Relaxed structures: PbVS3

In PbVS3, every V atom was replaced by Ti or Hf. Each began in the structure of PbVS3, and the atoms and the lattice relaxed within its symmetry.

PbVS3 (Pm-3m), unstable to distortion according to a learned potential, relaxed in r2SCAN (VASP):
{"group": "Pm-3m", "cell": {"a": 4.655}, "sites": [["Pb", "1a", 0, 0, 0], ["S", "3c", 0, 0.5, 0.5], ["V", "1b", 0.5, 0.5, 0.5]]}

PbVS3 (Pm-3m), unstable to distortion according to a learned potential, relaxed in LDA (Quantum ESPRESSO):
{"group": "Pm-3m", "cell": {"a": 4.558}, "sites": [["Pb", "1a", 0, 0, 0], ["S", "3c", 0, 0.5, 0.5], ["V", "1b", 0.5, 0.5, 0.5]]}

PbVS3 (Pm-3m), unstable to distortion according to a learned potential, relaxed in SCAN (VASP):
{"group": "Pm-3m", "cell": {"a": 4.638}, "sites": [["Pb", "1a", 0, 0, 0], ["S", "3c", 0, 0.5, 0.5], ["V", "1b", 0.5, 0.5, 0.5]]}

PbVS3 (Pm-3m), unstable to distortion according to a learned potential, relaxed in PBE (CP2K):
{"group": "Pm-3m", "cell": {"a": 4.677}, "sites": [["Pb", "1a", 0, 0, 0], ["S", "3c", 0, 0.5, 0.5], ["V", "1b", 0.5, 0.5, 0.5]]}

PbTiS3 (Pm-3m), unstable to distortion according to a learned potential, relaxed in SCAN (VASP):
{"group": "Pm-3m", "cell": {"a": 4.743}, "sites": [["Pb", "1a", 0, 0, 0], ["S", "3c", 0, 0.5, 0.5], ["Ti", "1b", 0.5, 0.5, 0.5]]}

PbTiS3 (Pm-3m), unstable to distortion according to a learned potential, relaxed in PBE (CP2K):
{"group": "Pm-3m", "cell": {"a": 4.777}, "sites": [["Pb", "1a", 0, 0, 0], ["S", "3c", 0, 0.5, 0.5], ["Ti", "1b", 0.5, 0.5, 0.5]]}

PbHfS3 (Pm-3m), unstable to distortion according to a learned potential, relaxed in r2SCAN (VASP):
{"group": "Pm-3m", "cell": {"a": 4.939}, "sites": [["Hf", "1b", 0.5, 0.5, 0.5], ["Pb", "1a", 0, 0, 0], ["S", "3c", 0, 0.5, 0.5]]}

PbHfS3 (Pm-3m), unstable to distortion according to a learned potential, relaxed in LDA (Quantum ESPRESSO):
{"group": "Pm-3m", "cell": {"a": 4.862}, "sites": [["Hf", "1b", 0.5, 0.5, 0.5], ["Pb", "1a", 0, 0, 0], ["S", "3c", 0, 0.5, 0.5]]}

PbHfS3 (Pm-3m), unstable to distortion according to a learned potential, relaxed in SCAN (VASP):
{"group": "Pm-3m", "cell": {"a": 4.919}, "sites": [["Hf", "1b", 0.5, 0.5, 0.5], ["Pb", "1a", 0, 0, 0], ["S", "3c", 0, 0.5, 0.5]]}

PbHfS3 (Pm-3m), unstable to distortion according to a learned potential, relaxed in PBE (CP2K):
{"group": "Pm-3m", "cell": {"a": 4.956}, "sites": [["Hf", "1b", 0.5, 0.5, 0.5], ["Pb", "1a", 0, 0, 0], ["S", "3c", 0, 0.5, 0.5]]}

PbHfS3 (Pm-3m), held on the lattice of PbVS3, relaxed in r2SCAN (VASP):
{"group": "Pm-3m", "cell": {"a": 4.655}, "sites": [["Hf", "1b", 0.5, 0.5, 0.5], ["Pb", "1a", 0, 0, 0], ["S", "3c", 0, 0.5, 0.5]]}

PbHfS3 (Pm-3m), held on the lattice of PbVS3, relaxed in PBEsol (GPAW):
{"group": "Pm-3m", "cell": {"a": 4.604}, "sites": [["Hf", "1b", 0.5, 0.5, 0.5], ["Pb", "1a", 0, 0, 0], ["S", "3c", 0, 0.5, 0.5]]}

PbHfS3 (Pm-3m), held on the lattice of PbVS3, relaxed in LDA (Quantum ESPRESSO):
{"group": "Pm-3m", "cell": {"a": 4.559}, "sites": [["Hf", "1b", 0.5, 0.5, 0.5], ["Pb", "1a", 0, 0, 0], ["S", "3c", 0, 0.5, 0.5]]}

PbHfS3 (Pm-3m), held on the lattice of PbVS3, relaxed in SCAN (VASP):
{"group": "Pm-3m", "cell": {"a": 4.638}, "sites": [["Hf", "1b", 0.5, 0.5, 0.5], ["Pb", "1a", 0, 0, 0], ["S", "3c", 0, 0.5, 0.5]]}

PbHfS3 (Pm-3m), held on the lattice of PbVS3, relaxed in PBE (CP2K):
{"group": "Pm-3m", "cell": {"a": 4.677}, "sites": [["Hf", "1b", 0.5, 0.5, 0.5], ["Pb", "1a", 0, 0, 0], ["S", "3c", 0, 0.5, 0.5]]}
